Relaxed structures: MgTe

The outermost plane of Te on both faces of a (10-10) film of MgTe was replaced by S or Se. The film has 8 atoms in its cell. They relaxed, at the in-plane lattice that an earlier step gave it.

A (10-10) film of MgTe, about 7 Å thick, relaxed in PBE (VASP):
8
Lattice="4.2329 0 0 0 6.8807 0 0 0 19.1096" pbc="T T F"
Te 0 1.72 6.504
Mg 2.116 0.227 7.87
Mg 2.116 3.214 7.87
Te 0 5.161 8.69
Te 2.116 1.72 10.419
Mg 0 3.667 11.239
Mg 0 6.654 11.239
Te 2.116 5.161 12.606

A (10-10) film of MgTe, about 7 Å thick, with S for the outermost Te, relaxed in PBE (VASP):
8
Lattice="4.2329 0 0 0 6.8807 0 0 0 19.1025" pbc="T T F"
S 0 1.72 7.088
Mg 2.116 0.285 7.93
Mg 2.116 3.155 7.93
Te 0 5.161 8.574
Te 2.116 1.72 10.529
Mg 0 3.726 11.172
Mg 0 6.595 11.172
S 2.116 5.161 12.015

A (10-10) film of MgTe, about 7 Å thick, with Se for the outermost Te, relaxed in PBE (VASP):
8
Lattice="4.2329 0 0 0 6.8807 0 0 0 19.1025" pbc="T T F"
Se 0 1.72 6.845
Mg 2.116 0.261 7.899
Mg 2.116 3.179 7.899
Te 0 5.161 8.621
Te 2.116 1.72 10.481
Mg 0 3.701 11.204
Mg 0 6.62 11.204
Se 2.116 5.161 12.257
